Relaxed structures: RuNi3GeSi3

In RuNi3GeSi3, a fraction x of the Ru atoms was replaced by Ir. Every composition used one cell of 16 atoms with 2 of these sites, and the atoms and the lattice relaxed.

RuNi3GeSi3 (R3), relaxed in r2SCAN (VASP):
{"group": "R3", "cell": {"a": 6.391, "c": 8.062}, "sites": [["Ge", "3a", 0, 0, 0.1591], ["Ni", "9b", 0.1036, 0.6933, 0.0519], ["Ru", "3a", 0, 0, 0.854], ["Si", "9b", 0.0371, 0.2622, 0.6104]]}

IrRuNi6Ge2Si6 (R3), relaxed in PBEsol (VASP):
{"group": "R3", "cell": {"a": 6.417, "c": 16.078}, "sites": [["Ge", "3a", 0, 0, 0.0808], ["Ge", "3a", 0, 0, 0.5802], ["Ir", "3a", 0, 0, 0.9247], ["Ni", "9b", 0.0291, 0.2589, 0.1932], ["Ni", "9b", 0.0312, 0.2602, 0.6936], ["Ru", "3a", 0, 0, 0.4265], ["Si", "9b", 0.1035, 0.703, 0.4705], ["Si", "9b", 0.1073, 0.7001, 0.972]]}

IrNi3GeSi3 (R3), relaxed in r2SCAN (VASP):
{"group": "R3", "cell": {"a": 6.464, "c": 8.012}, "sites": [["Ge", "3a", 0, 0, 0.1641], ["Ir", "3a", 0, 0, 0.8497], ["Ni", "9b", 0.1029, 0.6991, 0.0547], ["Si", "9b", 0.0322, 0.2617, 0.6074]]}

IrNi3GeSi3 (R3), relaxed in PBEsol (VASP):
{"group": "R3", "cell": {"a": 6.46, "c": 8.006}, "sites": [["Ge", "3a", 0, 0, 0.1641], ["Ir", "3a", 0, 0, 0.8485], ["Ni", "9b", 0.1027, 0.6999, 0.0548], ["Si", "9b", 0.0327, 0.263, 0.6076]]}
